Relaxed structures: NaBiSe2

Films of NaBiSe2 with (001) faces were cut to different thicknesses. Each has the bulk's composition, and bare surfaces. The in-plane lattice was held at the bulk's, and all atoms relaxed.

The (001) surface of NaBiSe2 (Fd-3m), 6.0 Å film, relaxed in PBE (VASP):
16
Lattice="8.5359 0 0 0 8.5359 0 0 0 16.0978" pbc="T T F"
Se 0.112 0 6.401
Se 4.156 0 6.401
Bi 2.134 1.996 6.703
Na 6.402 2.06 6.742
Se 4.322 4.268 6.683
Se 8.482 4.268 6.683
Bi 2.134 6.54 6.703
Na 6.402 6.476 6.742
Na 4.342 0 9.356
Na 8.462 0 9.356
Se 2.134 2.08 9.415
Bi 4.406 4.268 9.395
Bi 8.398 4.268 9.395
Se 2.134 6.456 9.415
Se 6.402 2.246 9.697
Se 6.402 6.29 9.697

The (001) surface of NaBiSe2 (Fd-3m), 9.1 Å film, relaxed in PBE (VASP):
24
Lattice="8.5359 0 0 0 8.5359 0 0 0 19.1157" pbc="T T F"
Na 6.402 2.108 6.523
Na 6.402 6.428 6.523
Se 0.112 0 6.577
Se 4.156 0 6.577
Se 0 4.268 6.615
Se 4.268 4.268 6.615
Bi 2.134 2.067 6.68
Bi 2.134 6.469 6.68
Se 2.134 2.182 9.452
Se 2.134 6.354 9.452
Na 0 0 9.558
Na 4.268 0 9.558
Bi 0 4.268 9.558
Bi 4.268 4.268 9.558
Se 6.402 2.182 9.664
Se 6.402 6.354 9.664
Bi 6.402 2.067 12.436
Bi 6.402 6.469 12.436
Se 4.38 0 12.539
Se 8.424 0 12.539
Se 0 4.268 12.501
Se 4.268 4.268 12.501
Na 2.134 2.108 12.593
Na 2.134 6.428 12.593

The (001) surface of NaBiSe2 (Fd-3m), 12.1 Å film, relaxed in PBE (VASP):
32
Lattice="8.5359 0 0 0 8.5359 0 0 0 22.1336" pbc="T T F"
Se 0.12 0 6.456
Se 4.148 0 6.456
Na 6.402 2.09 6.579
Se 4.275 4.268 6.586
Se 8.529 4.268 6.586
Na 6.402 6.446 6.579
Bi 2.134 2.038 6.683
Bi 2.134 6.498 6.683
Na 4.302 0 9.409
Na 8.502 0 9.409
Se 2.134 2.146 9.446
Bi 4.359 4.268 9.414
Bi 8.444 4.268 9.414
Se 2.134 6.39 9.446
Se 6.402 2.196 9.578
Se 6.402 6.34 9.578
Se 4.33 4.268 12.555
Se 8.474 4.268 12.555
Se 4.279 0 12.688
Se 8.524 0 12.688
Na 2.134 2.168 12.725
Bi 6.402 2.225 12.72
Bi 6.402 6.31 12.72
Na 2.134 6.368 12.725
Bi 0.096 0 15.451
Bi 4.172 0 15.451
Se 6.402 2.141 15.548
Se 6.402 6.395 15.548
Na 0.044 4.268 15.554
Na 4.224 4.268 15.554
Se 2.134 2.014 15.678
Se 2.134 6.521 15.678

The (001) surface of NaBiSe2 (Fd-3m), 15.1 Å film, relaxed in PBE (VASP):
40
Lattice="8.5359 0 0 0 8.5359 0 0 0 25.1515" pbc="T T F"
Se 0.117 0 6.515
Se 4.151 0 6.515
Na 6.402 2.093 6.576
Se 4.279 4.268 6.607
Se 8.525 4.268 6.607
Na 6.402 6.443 6.576
Bi 2.134 2.041 6.674
Bi 2.134 6.494 6.674
Se 2.134 2.162 9.43
Se 2.134 6.374 9.43
Na 4.285 0 9.509
Na 8.518 0 9.509
Bi 4.334 4.268 9.454
Bi 8.47 4.268 9.454
Se 6.402 2.2 9.593
Se 6.402 6.336 9.593
Se 4.317 0 12.579
Se 8.487 0 12.579
Na 2.134 2.134 12.576
Bi 6.402 2.134 12.576
Se 4.317 4.268 12.573
Se 8.487 4.268 12.573
Na 2.134 6.402 12.576
Bi 6.402 6.402 12.576
Se 6.402 2.068 15.558
Na 4.285 4.268 15.643
Na 8.518 4.268 15.643
Se 6.402 6.468 15.558
Bi 4.334 0 15.698
Bi 8.47 0 15.698
Se 2.134 2.106 15.721
Se 2.134 6.43 15.721
Se 4.279 0 18.544
Se 8.525 0 18.544
Bi 2.134 2.227 18.477
Bi 2.134 6.309 18.477
Na 6.402 2.175 18.575
Se 0.117 4.268 18.636
Se 4.151 4.268 18.636
Na 6.402 6.361 18.575
